Relaxed structures: LuTaO4

In LuTaO4, one Ta atom in 4 was replaced by Fe or Pt. All runs used one cell of 24 atoms, in which the atoms and the lattice relaxed.

LuTaO4 (C2/c), relaxed in BEEF-vdW (VASP):
{"group": "C2/c", "cell": {"a": 7.029, "b": 11.021, "c": 5.086, "beta": 131.22}, "sites": [["Lu", "4e", 0, 0.1306, 0.25], ["O", "8f", 0.1612, 0.2901, 0.6607], ["O", "8f", 0.2476, 0.4673, 0.2137], ["Ta", "4e", 0, 0.3955, 0.75]]}

Fe substituting for Ta in LuTaO4 (C2/c), 1 in 4, spin-polarized, relaxed in r2SCAN (VASP):
24
Lattice="-0.1772 -5.3984 -3.8137 -0.1772 5.3984 -3.8137 6.808 0 0.0596" pbc="T T T"
O 4.019 -0.35 -6.716
Fe 2.243 1.005 -6.652
O 0.466 -0.35 -6.587
O 2.01 -2.248 -5.133
O 5.425 3.131 -5.122
O 2.337 0.415 -4.889
Ta 0.635 -1.061 -4.781
Lu 0.653 3.984 -4.755
Lu 4.01 -1.415 -4.734
O 5.68 0.345 -4.602
O 2.653 3.15 -4.357
O 6.046 -2.268 -4.308
O 0.384 2.301 -3.206
O 3.681 -3.241 -3.106
O 0.817 -0.346 -2.956
Lu 5.824 -4.001 -2.808
Ta 5.824 1.091 -2.808
Lu 2.42 1.446 -2.838
O 4.023 -0.346 -2.72
O 1.159 -3.241 -2.569
O 4.456 2.301 -2.47
O 5.969 0.345 -1.015
Ta 4.205 -1.061 -0.895
O 2.504 0.415 -0.787

Fe substituting for Ta in LuTaO4 (C2/c), 1 in 4, spin-polarized, relaxed in PBEsol (VASP):
24
Lattice="-0.1751 -5.3711 -3.8095 -0.1751 5.3711 -3.8095 6.7556 0 0.0584" pbc="T T T"
O 3.958 -0.338 -6.695
O 0.495 -0.338 -6.595
Fe 2.227 0.978 -6.645
O 1.995 -2.253 -5.125
O 5.385 3.114 -5.125
O 2.306 0.407 -4.868
Ta 0.635 -1.039 -4.777
Lu 0.653 3.955 -4.757
Lu 3.976 -1.416 -4.723
O 5.646 0.339 -4.613
O 2.634 3.118 -4.355
O 5.999 -2.257 -4.296
O 0.38 2.3 -3.205
O 3.654 -3.226 -3.111
O 0.801 -0.336 -2.941
Lu 5.78 -3.97 -2.806
Ta 5.78 1.07 -2.806
Lu 2.402 1.444 -2.835
O 4.003 -0.336 -2.729
O 1.15 -3.226 -2.559
O 4.424 2.3 -2.465
O 5.914 0.339 -0.999
Ta 4.169 -1.039 -0.893
O 2.498 0.407 -0.802

Fe substituting for Ta in LuTaO4 (C2/c), 1 in 4, spin-polarized, relaxed in BEEF-vdW (VASP):
24
Lattice="-0.1736 -5.4965 -3.8361 -0.1736 5.4965 -3.8361 6.9141 0 0.0488" pbc="T T T"
O 4.17 -0.39 -6.783
Fe 2.289 1.055 -6.695
O 0.408 -0.39 -6.607
O 2.055 -2.261 -5.163
O 5.519 3.2 -5.158
O 2.396 0.432 -4.937
Lu 4.087 -1.419 -4.784
Ta 0.646 -1.097 -4.804
Lu 0.664 4.078 -4.77
O 5.755 0.365 -4.618
O 2.696 3.236 -4.391
O 6.147 -2.297 -4.347
O 0.403 2.321 -3.226
O 3.754 -3.315 -3.124
O 0.855 -0.364 -2.984
Lu 2.463 1.471 -2.859
Lu 5.92 -4.096 -2.834
Ta 5.92 1.133 -2.834
O 4.07 -0.364 -2.733
O 1.171 -3.315 -2.593
O 4.522 2.321 -2.491
O 6.084 0.365 -1.051
Ta 4.279 -1.097 -0.914
O 2.529 0.432 -0.78

Pt substituting for Ta in LuTaO4 (C2/c), 1 in 4, spin-polarized, relaxed in r2SCAN (VASP):
24
Lattice="-0.1689 -5.3975 -3.8539 -0.1689 5.3975 -3.8539 6.8595 0 0.043" pbc="T T T"
O 3.992 -0.341 -6.831
Pt 2.277 0.922 -6.728
O 0.562 -0.341 -6.625
O 2.034 -2.246 -5.186
O 5.477 3.117 -5.158
Lu 4.05 -1.447 -4.761
Ta 0.643 -1.081 -4.777
O 2.385 0.385 -4.83
Lu 0.672 3.95 -4.842
O 5.75 0.333 -4.67
O 6.105 -2.281 -4.401
O 2.688 3.152 -4.417
O 3.817 -3.137 -3.172
O 0.387 2.3 -3.238
O 0.783 -0.339 -2.978
Lu 5.875 -3.978 -2.853
Ta 5.875 1.082 -2.853
Lu 2.446 1.489 -2.874
O 4.109 -0.339 -2.771
O 1.074 -3.137 -2.577
O 4.504 2.3 -2.511
Ta 4.248 -1.081 -0.971
O 6.001 0.333 -1.036
O 2.506 0.385 -0.919

Pt substituting for Ta in LuTaO4 (C2/c), 1 in 4, spin-polarized, relaxed in PBEsol (VASP):
24
Lattice="-0.1651 -5.37 -3.8457 -0.1651 5.37 -3.8457 6.8196 0 0.0379" pbc="T T T"
O 3.964 -0.338 -6.811
Pt 2.268 0.908 -6.716
O 0.573 -0.338 -6.621
O 2.029 -2.241 -5.18
O 5.451 3.092 -5.158
Lu 4.029 -1.449 -4.753
Ta 0.643 -1.066 -4.764
O 2.359 0.387 -4.814
Lu 0.673 3.921 -4.833
O 5.728 0.323 -4.675
O 6.071 -2.278 -4.39
O 2.673 3.129 -4.406
O 3.797 -3.116 -3.162
O 0.386 2.298 -3.235
O 0.774 -0.328 -2.959
Lu 5.843 -3.958 -2.851
Ta 5.843 1.066 -2.851
Lu 2.434 1.488 -2.87
O 4.093 -0.328 -2.781
O 1.07 -3.116 -2.578
O 4.481 2.298 -2.505
Ta 4.224 -1.066 -0.976
O 5.959 0.323 -1.028
O 2.508 0.387 -0.927

Pt substituting for Ta in LuTaO4 (C2/c), 1 in 4, spin-polarized, relaxed in BEEF-vdW (VASP):
24
Lattice="-0.1757 -5.4833 -3.8878 -0.1757 5.4833 -3.8878 6.934 0 0.0522" pbc="T T T"
O 4.034 -0.358 -6.889
Pt 2.293 0.931 -6.784
O 0.551 -0.358 -6.679
O 2.048 -2.264 -5.223
O 5.527 3.186 -5.193
O 2.407 0.395 -4.86
Lu 0.674 4.013 -4.887
Lu 4.087 -1.47 -4.794
Ta 0.644 -1.096 -4.816
O 5.802 0.353 -4.698
O 2.713 3.219 -4.458
O 6.168 -2.298 -4.435
O 0.387 2.318 -3.265
O 3.861 -3.201 -3.194
O 0.787 -0.362 -3.006
Lu 5.935 -4.042 -2.87
Ta 5.935 1.102 -2.87
Lu 2.468 1.525 -2.896
O 4.15 -0.362 -2.787
O 1.076 -3.201 -2.598
O 4.55 2.318 -2.528
Ta 4.293 -1.096 -0.976
O 6.069 0.353 -1.043
O 2.53 0.395 -0.932
